Relaxed structures: Sc4AgNi2Zn

In Sc4AgNi2Zn, every Zn atom was replaced by Li, Mg, Cd or Hg. Each began in the structure of Sc4AgNi2Zn, and the atoms and the lattice relaxed within its symmetry.

Sc4AgNi2Zn (R-3m), relaxed in BEEF-vdW (VASP):
{"group": "R-3m", "cell": {"a": 4.654, "c": 22.914}, "sites": [["Ag", "3a", 0, 0, 0], ["Ni", "6c", 0, 0, 0.2472], ["Sc", "6c", 0, 0, 0.1266], ["Sc", "6c", 0, 0, 0.3772], ["Zn", "3b", 0, 0, 0.5]]}

Sc4AgNi2Zn (R-3m), relaxed in HISS (our DFT code):
{"group": "R-3m", "cell": {"a": 4.626, "c": 22.77}, "sites": [["Ag", "3a", 0, 0, 0], ["Ni", "6c", 0, 0, 0.2469], ["Sc", "6c", 0, 0, 0.1265], ["Sc", "6c", 0, 0, 0.377], ["Zn", "3b", 0, 0, 0.5]]}

Sc4AgNi2Li (R-3m), relaxed in PBEsol (our DFT code):
{"group": "R-3m", "cell": {"a": 4.568, "c": 22.592}, "sites": [["Ag", "3a", 0, 0, 0], ["Li", "3b", 0, 0, 0.5], ["Ni", "6c", 0, 0, 0.2455], ["Sc", "6c", 0, 0, 0.1259], ["Sc", "6c", 0, 0, 0.3766]]}

Sc4AgNi2Li (R-3m), relaxed in BEEF-vdW (VASP):
{"group": "R-3m", "cell": {"a": 4.641, "c": 23.024}, "sites": [["Ag", "3a", 0, 0, 0], ["Li", "3b", 0, 0, 0.5], ["Ni", "6c", 0, 0, 0.2448], ["Sc", "6c", 0, 0, 0.1264], ["Sc", "6c", 0, 0, 0.3775]]}

Sc4AgNi2Li (R-3m), relaxed in r2SCAN+rVV10 (our DFT code):
{"group": "R-3m", "cell": {"a": 4.595, "c": 22.685}, "sites": [["Ag", "3a", 0, 0, 0], ["Li", "3b", 0, 0, 0.5], ["Ni", "6c", 0, 0, 0.2462], ["Sc", "6c", 0, 0, 0.126], ["Sc", "6c", 0, 0, 0.3765]]}

Sc4AgNi2Li (R-3m), relaxed in HSE06 (our DFT code):
{"group": "R-3m", "cell": {"a": 4.623, "c": 22.848}, "sites": [["Ag", "3a", 0, 0, 0], ["Li", "3b", 0, 0, 0.5], ["Ni", "6c", 0, 0, 0.2457], ["Sc", "6c", 0, 0, 0.1262], ["Sc", "6c", 0, 0, 0.3769]]}

Sc4AgNi2Li (R-3m), relaxed in HISS (our DFT code):
{"group": "R-3m", "cell": {"a": 4.628, "c": 22.773}, "sites": [["Ag", "3a", 0, 0, 0], ["Li", "3b", 0, 0, 0.5], ["Ni", "6c", 0, 0, 0.2466], ["Sc", "6c", 0, 0, 0.1262], ["Sc", "6c", 0, 0, 0.3766]]}

Sc4AgNi2Mg (R-3m), relaxed in PBEsol (our DFT code):
{"group": "R-3m", "cell": {"a": 4.636, "c": 22.94}, "sites": [["Ag", "3a", 0, 0, 0], ["Mg", "3b", 0, 0, 0.5], ["Ni", "6c", 0, 0, 0.2429], ["Sc", "6c", 0, 0, 0.1221], ["Sc", "6c", 0, 0, 0.3731]]}

Sc4AgNi2Mg (R-3m), relaxed in BEEF-vdW (VASP):
{"group": "R-3m", "cell": {"a": 4.711, "c": 23.401}, "sites": [["Ag", "3a", 0, 0, 0], ["Mg", "3b", 0, 0, 0.5], ["Ni", "6c", 0, 0, 0.2421], ["Sc", "6c", 0, 0, 0.1225], ["Sc", "6c", 0, 0, 0.374]]}

Sc4AgNi2Mg (R-3m), relaxed in r2SCAN+rVV10 (our DFT code):
{"group": "R-3m", "cell": {"a": 4.663, "c": 23.048}, "sites": [["Ag", "3a", 0, 0, 0], ["Mg", "3b", 0, 0, 0.5], ["Ni", "6c", 0, 0, 0.2432], ["Sc", "6c", 0, 0, 0.122], ["Sc", "6c", 0, 0, 0.3729]]}

Sc4AgNi2Mg (R-3m), relaxed in HSE06 (our DFT code):
{"group": "R-3m", "cell": {"a": 4.695, "c": 23.19}, "sites": [["Ag", "3a", 0, 0, 0], ["Mg", "3b", 0, 0, 0.5], ["Ni", "6c", 0, 0, 0.2429], ["Sc", "6c", 0, 0, 0.1224], ["Sc", "6c", 0, 0, 0.3732]]}

Sc4AgNi2Mg (R-3m), relaxed in HISS (our DFT code):
{"group": "R-3m", "cell": {"a": 4.701, "c": 23.105}, "sites": [["Ag", "3a", 0, 0, 0], ["Mg", "3b", 0, 0, 0.5], ["Ni", "6c", 0, 0, 0.2433], ["Sc", "6c", 0, 0, 0.1226], ["Sc", "6c", 0, 0, 0.373]]}

Sc4AgNi2Cd (R-3m), relaxed in PBEsol (our DFT code):
{"group": "R-3m", "cell": {"a": 4.644, "c": 22.812}, "sites": [["Ag", "3a", 0, 0, 0], ["Cd", "3b", 0, 0, 0.5], ["Ni", "6c", 0, 0, 0.2472], ["Sc", "6c", 0, 0, 0.1227], ["Sc", "6c", 0, 0, 0.3731]]}

Sc4AgNi2Cd (R-3m), relaxed in BEEF-vdW (VASP):
{"group": "R-3m", "cell": {"a": 4.734, "c": 23.258}, "sites": [["Ag", "3a", 0, 0, 0], ["Cd", "3b", 0, 0, 0.5], ["Ni", "6c", 0, 0, 0.2471], ["Sc", "6c", 0, 0, 0.1227], ["Sc", "6c", 0, 0, 0.3732]]}

Sc4AgNi2Cd (R-3m), relaxed in r2SCAN+rVV10 (our DFT code):
{"group": "R-3m", "cell": {"a": 4.669, "c": 22.911}, "sites": [["Ag", "3a", 0, 0, 0], ["Cd", "3b", 0, 0, 0.5], ["Ni", "6c", 0, 0, 0.2472], ["Sc", "6c", 0, 0, 0.1226], ["Sc", "6c", 0, 0, 0.373]]}

Sc4AgNi2Cd (R-3m), relaxed in HSE06 (our DFT code):
{"group": "R-3m", "cell": {"a": 4.706, "c": 23.069}, "sites": [["Ag", "3a", 0, 0, 0], ["Cd", "3b", 0, 0, 0.5], ["Ni", "6c", 0, 0, 0.2464], ["Sc", "6c", 0, 0, 0.1227], ["Sc", "6c", 0, 0, 0.3731]]}

Sc4AgNi2Cd (R-3m), relaxed in HISS (our DFT code):
{"group": "R-3m", "cell": {"a": 4.702, "c": 23.059}, "sites": [["Ag", "3a", 0, 0, 0], ["Cd", "3b", 0, 0, 0.5], ["Ni", "6c", 0, 0, 0.2461], ["Sc", "6c", 0, 0, 0.1228], ["Sc", "6c", 0, 0, 0.3732]]}

Sc4AgNi2Hg (R-3m), relaxed in PBEsol (our DFT code):
{"group": "R-3m", "cell": {"a": 4.643, "c": 22.808}, "sites": [["Ag", "3a", 0, 0, 0], ["Hg", "3b", 0, 0, 0.5], ["Ni", "6c", 0, 0, 0.2503], ["Sc", "6c", 0, 0, 0.1229], ["Sc", "6c", 0, 0, 0.3733]]}

Sc4AgNi2Hg (R-3m), relaxed in BEEF-vdW (VASP):
{"group": "R-3m", "cell": {"a": 4.733, "c": 23.272}, "sites": [["Ag", "3a", 0, 0, 0], ["Hg", "3b", 0, 0, 0.5], ["Ni", "6c", 0, 0, 0.2507], ["Sc", "6c", 0, 0, 0.1228], ["Sc", "6c", 0, 0, 0.3733]]}

Sc4AgNi2Hg (R-3m), relaxed in r2SCAN+rVV10 (our DFT code):
{"group": "R-3m", "cell": {"a": 4.664, "c": 22.906}, "sites": [["Ag", "3a", 0, 0, 0], ["Hg", "3b", 0, 0, 0.5], ["Ni", "6c", 0, 0, 0.2505], ["Sc", "6c", 0, 0, 0.123], ["Sc", "6c", 0, 0, 0.3733]]}

Sc4AgNi2Hg (R-3m), relaxed in HSE06 (our DFT code):
{"group": "R-3m", "cell": {"a": 4.699, "c": 23.061}, "sites": [["Ag", "3a", 0, 0, 0], ["Hg", "3b", 0, 0, 0.5], ["Ni", "6c", 0, 0, 0.2499], ["Sc", "6c", 0, 0, 0.1232], ["Sc", "6c", 0, 0, 0.3735]]}

Sc4AgNi2Hg (R-3m), relaxed in HISS (our DFT code):
{"group": "R-3m", "cell": {"a": 4.694, "c": 23.043}, "sites": [["Ag", "3a", 0, 0, 0], ["Hg", "3b", 0, 0, 0.5], ["Ni", "6c", 0, 0, 0.2497], ["Sc", "6c", 0, 0, 0.1233], ["Sc", "6c", 0, 0, 0.3736]]}

Sc4AgNi2Cd (R-3m), held on the lattice of Sc4AgNi2Zn, relaxed in r2SCAN (our DFT code):
{"group": "R-3m", "cell": {"a": 4.609, "c": 22.679}, "sites": [["Ag", "3a", 0, 0, 0], ["Cd", "3b", 0, 0, 0.5], ["Ni", "6c", 0, 0, 0.2471], ["Sc", "6c", 0, 0, 0.1226], ["Sc", "6c", 0, 0, 0.3731]]}

Sc4AgNi2Cd (R-3m), held on the lattice of Sc4AgNi2Zn, relaxed in PBEsol (our DFT code):
{"group": "R-3m", "cell": {"a": 4.571, "c": 22.48}, "sites": [["Ag", "3a", 0, 0, 0], ["Cd", "3b", 0, 0, 0.5], ["Ni", "6c", 0, 0, 0.2472], ["Sc", "6c", 0, 0, 0.1227], ["Sc", "6c", 0, 0, 0.3732]]}

Sc4AgNi2Cd (R-3m), held on the lattice of Sc4AgNi2Zn, relaxed in BEEF-vdW (VASP):
{"group": "R-3m", "cell": {"a": 4.654, "c": 22.914}, "sites": [["Ag", "3a", 0, 0, 0], ["Cd", "3b", 0, 0, 0.5], ["Ni", "6c", 0, 0, 0.2472], ["Sc", "6c", 0, 0, 0.1226], ["Sc", "6c", 0, 0, 0.3732]]}

Sc4AgNi2Cd (R-3m), held on the lattice of Sc4AgNi2Zn, relaxed in r2SCAN+rVV10 (our DFT code):
{"group": "R-3m", "cell": {"a": 4.592, "c": 22.595}, "sites": [["Ag", "3a", 0, 0, 0], ["Cd", "3b", 0, 0, 0.5], ["Ni", "6c", 0, 0, 0.2472], ["Sc", "6c", 0, 0, 0.1226], ["Sc", "6c", 0, 0, 0.3731]]}

Sc4AgNi2Cd (R-3m), held on the lattice of Sc4AgNi2Zn, relaxed in HSE06 (our DFT code):
{"group": "R-3m", "cell": {"a": 4.632, "c": 22.769}, "sites": [["Ag", "3a", 0, 0, 0], ["Cd", "3b", 0, 0, 0.5], ["Ni", "6c", 0, 0, 0.2465], ["Sc", "6c", 0, 0, 0.1227], ["Sc", "6c", 0, 0, 0.3731]]}

Sc4AgNi2Cd (R-3m), held on the lattice of Sc4AgNi2Zn, relaxed in HISS (our DFT code):
{"group": "R-3m", "cell": {"a": 4.626, "c": 22.768}, "sites": [["Ag", "3a", 0, 0, 0], ["Cd", "3b", 0, 0, 0.5], ["Ni", "6c", 0, 0, 0.2462], ["Sc", "6c", 0, 0, 0.1227], ["Sc", "6c", 0, 0, 0.3733]]}
